Relaxed structures: Sn3GeO8

Biaxial strain was applied to Sn3GeO8 in the (100) plane. Positive strain is tensile. Indices refer to the conventional cell of the ordered crystal (Immm). On the tetragonal axes of the simpler crystal in which Ge and Sn aren't told apart, (100) is of the type {001}. The atoms and the rest of the lattice relaxed, so that the only stress is the imposed one.

Sn3GeO8 (Immm), +0.5% biaxial strain in the (100) plane, relaxed in r2SCAN (VASP):
{"group": "Immm", "cell": {"a": 6.233, "b": 6.653, "c": 6.666}, "sites": [["Ge", "2c", 0, 0, 0.5], ["O", "4g", 0, 0.1974, 0], ["O", "4h", 0, 0.2973, 0.5], ["O", "8m", 0.2325, 0, 0.3126], ["Sn", "2d", 0, 0.5, 0], ["Sn", "4e", 0.2493, 0, 0]]}

Sn3GeO8 (Immm), +0.5% biaxial strain in the (100) plane, relaxed in PBEsol (VASP):
{"group": "Immm", "cell": {"a": 6.249, "b": 6.665, "c": 6.679}, "sites": [["Ge", "2c", 0, 0, 0.5], ["O", "4g", 0, 0.197, 0], ["O", "4h", 0, 0.2977, 0.5], ["O", "8m", 0.2325, 0, 0.313], ["Sn", "2d", 0, 0.5, 0], ["Sn", "4e", 0.2494, 0, 0]]}

Sn3GeO8 (Immm), +1% biaxial strain in the (100) plane, relaxed in r2SCAN (VASP):
{"group": "Immm", "cell": {"a": 6.214, "b": 6.686, "c": 6.699}, "sites": [["Ge", "2c", 0, 0, 0.5], ["O", "4g", 0, 0.1974, 0], ["O", "4h", 0, 0.2977, 0.5], ["O", "8m", 0.2324, 0, 0.3128], ["Sn", "2d", 0, 0.5, 0], ["Sn", "4e", 0.2492, 0, 0]]}

Sn3GeO8 (Immm), +1% biaxial strain in the (100) plane, relaxed in PBEsol (VASP):
{"group": "Immm", "cell": {"a": 6.229, "b": 6.698, "c": 6.712}, "sites": [["Ge", "2c", 0, 0, 0.5], ["O", "4g", 0, 0.1971, 0], ["O", "4h", 0, 0.2981, 0.5], ["O", "8m", 0.2324, 0, 0.3132], ["Sn", "2d", 0, 0.5, 0], ["Sn", "4e", 0.2494, 0, 0]]}

Sn3GeO8 (Immm), +1.5% biaxial strain in the (100) plane, relaxed in r2SCAN (VASP):
{"group": "Immm", "cell": {"a": 6.195, "b": 6.719, "c": 6.732}, "sites": [["Ge", "2c", 0, 0, 0.5], ["O", "4g", 0, 0.1974, 0], ["O", "4h", 0, 0.2981, 0.5], ["O", "8m", 0.2323, 0, 0.313], ["Sn", "2d", 0, 0.5, 0], ["Sn", "4e", 0.2492, 0, 0]]}

Sn3GeO8 (Immm), +1.5% biaxial strain in the (100) plane, relaxed in PBEsol (VASP):
{"group": "Immm", "cell": {"a": 6.21, "b": 6.731, "c": 6.745}, "sites": [["Ge", "2c", 0, 0, 0.5], ["O", "4g", 0, 0.1971, 0], ["O", "4h", 0, 0.2985, 0.5], ["O", "8m", 0.2324, 0, 0.3134], ["Sn", "2d", 0, 0.5, 0], ["Sn", "4e", 0.2493, 0, 0]]}

Sn3GeO8 (Immm), +1.5% biaxial strain in the (100) plane, other dimensions held, relaxed in r2SCAN (VASP):
{"group": "Immm", "cell": {"a": 6.252, "b": 6.719, "c": 6.732}, "sites": [["Ge", "2c", 0, 0, 0.5], ["O", "4g", 0, 0.1971, 0], ["O", "4h", 0, 0.2985, 0.5], ["O", "8m", 0.2324, 0, 0.3133], ["Sn", "2d", 0, 0.5, 0], ["Sn", "4e", 0.2491, 0, 0]]}

Sn3GeO8 (Immm), +1.5% biaxial strain in the (100) plane, other dimensions held, relaxed in PBEsol (VASP):
{"group": "Immm", "cell": {"a": 6.27, "b": 6.731, "c": 6.745}, "sites": [["Ge", "2c", 0, 0, 0.5], ["O", "4g", 0, 0.1967, 0], ["O", "4h", 0, 0.2989, 0.5], ["O", "8m", 0.2324, 0, 0.3137], ["Sn", "2d", 0, 0.5, 0], ["Sn", "4e", 0.2492, 0, 0]]}
